Computed properties of Cu2IrRh (R-3m)

Cu2IrRh was derived from Ru2IrRh (R-3m; itself made from Ir by substitution) by replacing Ru by Cu.

PBEsol: plane-wave DFT (VASP), gave the structure
MACE-MPA-0: machine-learned potential, relaxed for itself

Computing times, on virtual CPUs of a shared server
Method | k-points | One run
PBEsol (VASP) | 15×15×15 | 1.7 min on 2 CPUs
LAK (VASP) | 15×15×15 | 9.5 min on 2 CPUs
MACE-MPA-0 | n/a | under 1 s on 1 CPU
One run is the wall time to compute the 4-atom cell from scratch, at fixed geometry with those k-points, plus any analysis of its bands, orbitals and charges, which differs between methods.

The plasma energy is the unscreened one, from the bands' slopes on the Fermi surface, which was sampled on a fine grid of its own, and not on the k-mesh. It is not the plasmon's energy, which is shifted by transitions between bands. Among metals that have been measured, Drude fits to optical data mostly come within 10% of such values for simple and noble metals. They are up to about 40% lower for transition metals and their compounds, and lower still for strongly correlated ones. The mean over directions is a root mean square. Spin-orbit coupling can matter with Ir: in tests on metals with 5d elements, it lowered the plasma energy by 5% typically and 17% at most. The product ρλ of resistivity and mean free path follows from the Fermi surface alone, which was sampled on a fine grid of its own, and not on the k-mesh. It assumes one mean free path λ for all electrons, and gives neither ρ nor λ by itself. The smaller it is, the less resistivity a thin film's or wire's surfaces add. As a guide to real films it is rough: among metals that have been measured, fits to resistivity against thickness match it for some, and are larger for most, at times tenfold. The mean over directions is a harmonic one. Spin-orbit coupling can matter with Ir: in tests on W and Pt, it raised ρλ by 10 to 25%.

Trigonal, R-3m (No. 166, hexagonal axes), with a = 2.648 Å, c = 25.319 Å
Cu 6c (0, 0, 0.2506)
Rh 3a (0, 0, 0)
Ir 3b (0, 0, 1/2)

At 0 K, MACE-MPA-0 finds no imaginary vibration in a supercell of 64 atoms.

Property | Method and value
Volume per atom (Å³) | PBEsol gives 12.82, MACE-MPA-0 gives 13.35
Drude plasma energy (mean over directions), in eV | PBEsol gives 6.72
Resistivity times mean free path, ρλ (mean over directions), in 10⁻¹⁶ Ω m² | PBEsol gives 5.42
Bulk modulus (GPa) | MACE-MPA-0 gives 213

It has no band gap in PBEsol, and the states at the Fermi level are mainly Rh d, Ir d and Cu d.